VNi7 (Fm-3m)

The starting structure is a calculated one from the Alexandria database (agm002323260).

Method
Quantum ESPRESSO relaxed the cell in PBEsol, with GBRV 1.5 ultrasoft PBEsol pseudopotentials, cutoffs of 45 Ry for the orbitals and 360 Ry for the density, and Gaussian smearing of 0.1 eV. A copy was also relaxed with the machine-learned potential PET-OMat-S and LDA (our DFT code).

Computing times, on virtual CPUs of a shared Intel Xeon server
Method | k-points | One run
PBEsol (Quantum ESPRESSO) | 10×10×10 | 4.6 min on 8 CPUs
LDA (our DFT code) | 10×10×10 | not given
SCAN+rVV10 (VASP) | 10×10×10 | not given
r2SCAN (GPAW) | 10×10×10 | not given
PET-OMat-S | n/a | under 1 s on 1 CPU
PBEsol+DMFT (w2dynamics) | 10×10×10 | not given
One run is the wall time to compute the 8-atom cell from scratch, at fixed geometry with those k-points, plus any analysis of its bands, orbitals and charges, which differs between methods. DMFT's k-points and times are for primitive cells, which can have fewer atoms, and one run covers its bands and all the iterations of its loop.

The density of states is a broadened average over interpolated bands, and can be 20% or more from the value at the Fermi level itself. The spins were started parallel, and another order may lie lower. The k-mesh alone can make changes of about 3% in the density of states, so its trend here is hardly resolved.

Structure
The crystal is cubic (Fm-3m). Its primitive cell in extended XYZ format, in Å:
8
Lattice="-2.4627 -2.4627 3.4828 -2.4627 2.4627 3.4828 -4.9254 0 0" pbc="T T T"
V 0 0 0
Ni -4.925 0 3.483
Ni -1.231 -1.231 1.741
Ni -3.694 -1.231 1.741
Ni -3.694 1.231 1.741
Ni -1.231 1.231 1.741
Ni -2.463 0 3.483
Ni -2.463 0 0

Stability
At 0 K, PBEsol in our DFT code finds no imaginary vibration at the zone centre.

Properties
Property | Method and value
Formation energy (eV/atom) | PBEsol gives −0.084, PET-OMat-S gives −0.078
Spin moment per atom (μB) | PBEsol gives 0.18, LDA gives 0.10
Volume per atom (Å³) | PBEsol gives 10.56, PET-OMat-S gives 10.95
Bulk modulus (GPa) | PET-OMat-S gives 202
Density of states at E_F (states/eV per atom) | PBEsol gives 1.27, LDA gives 1.34
Shear modulus (GPa) | PET-OMat-S gives 92
Debye temperature from elasticity (K) | PET-OMat-S gives 486

It has no band gap in PBEsol, and the states at the Fermi level are mainly Ni d. The hybrid HSE06 in our DFT code has no result, as its electronic state failed the program's own checks. Dynamical mean-field theory (PBEsol+DMFT in w2dynamics; U = 8.5 eV and J = 0.93 eV on Ni d; U = 4.9 eV and J = 0.64 eV on V d) describes the paramagnet at 600 K. Such results depend on U and J. The paramagnet is a Fermi liquid. It has a mass enhancement of 1.8 and no large unscreened d moment.